Orthorhombic V4Mo2MnFe from first principles

This crystal was derived from V2MoMn (Pmma) by replacing 50% of the Mn by Fe in an ordered pattern.

Method
Our DFT code relaxed the cell in r2SCAN, with our DFT code's soft PAW datasets, plane waves to 500 eV, Gaussian smearing of 0.1 eV. A copy was also relaxed with the hybrid HSE06 (our DFT code) and PBEsol (our DFT code).

Computing times, on virtual CPUs of a shared Intel Xeon server
Method | k-points | One run
r2SCAN (our DFT code) | 8×12×4 | 2.3 min on 1 CPU
PBEsol (our DFT code) | 8×12×4 | 97 s on 1 CPU
mBEEF (VASP) | 8×12×4 | not given
r2SCAN+rVV10 (our DFT code) | 8×12×4 | 95 s on 1 CPU
HSE12 (our DFT code) | 7×10×3 | 1.9 min on 4 CPUs
HSE06 (our DFT code) | 7×10×3 | 94 s on 4 CPUs
One run is the wall time to compute the 8-atom cell from scratch, at fixed geometry with those k-points, plus any analysis of its bands, orbitals and charges, which differs between methods.

The properties listed below are for a state with no moment on Fe or Mn. The formation energy's elemental references include antiferromagnetic fcc Mn. HSE06 tends to make a metal's bands too wide and its moments too large, so a GGA is often nearer to measurement. The density of states is a broadened average over interpolated bands, and can be 20% or more from the value at the Fermi level itself. A review of the runs doubts the density of states from r2SCAN (our DFT code), PBEsol (our DFT code), mBEEF (VASP) and r2SCAN+rVV10 (our DFT code), as the average over energy may be far from the value at the Fermi level itself, and can even change the other way.

Structure
The crystal is orthorhombic (Pmm2). Its primitive cell in POSCAR format:
V4Mo2MnFe
1.0
4.1834 0 0
0 2.9584 0
0 0 8.3879
V Fe Mn Mo
4 1 1 2
Direct
0.75 0 0.1152
0.25 0 0.8868
0.75 0 0.6323
0.25 0 0.3659
0.75 0.5 0.8831
0.25 0.5 0.115
0.75 0.5 0.3674
0.25 0.5 0.6343

Properties
Formation energy (eV/atom): r2SCAN gives −0.059, HSE06 gives 0.162, PBEsol gives −0.166
Volume per atom (Å³): r2SCAN gives 12.98, HSE06 gives 12.82, PBEsol gives 12.73
Bulk modulus (GPa): r2SCAN gives 243, HSE06 gives 253, PBEsol gives 248
Density of states within 0.4 eV of E_F (states/eV per atom): r2SCAN gives 0.62, HSE06 gives 0.37, PBEsol gives 0.74
Shear modulus (GPa): r2SCAN gives 103, HSE06 gives 116, PBEsol gives 103

It has no band gap in r2SCAN. It has none in HSE12 or HSE06 either.

Stability
At 0 K, PBEsol finds no imaginary vibration at the zone centre. Its r2SCAN energy of mixing from V2MoMn and V2MoFe in the Pmma structure is +26 meV/atom.